Relaxed structures: MnAs2O6

In MnAs2O6, every Mn atom was replaced by Pd, Cd or Hg. Each began in the structure of MnAs2O6, and the atoms and the lattice relaxed within its symmetry.

HgAs2O6 (P-31m), relaxed in PBE (VASP):
{"group": "P-31m", "cell": {"a": 4.956, "c": 5.114}, "sites": [["As", "2d", "1/3", "2/3", 0.5], ["Hg", "1a", 0, 0, 0], ["O", "6k", 0, 0.3797, 0.7044]]}
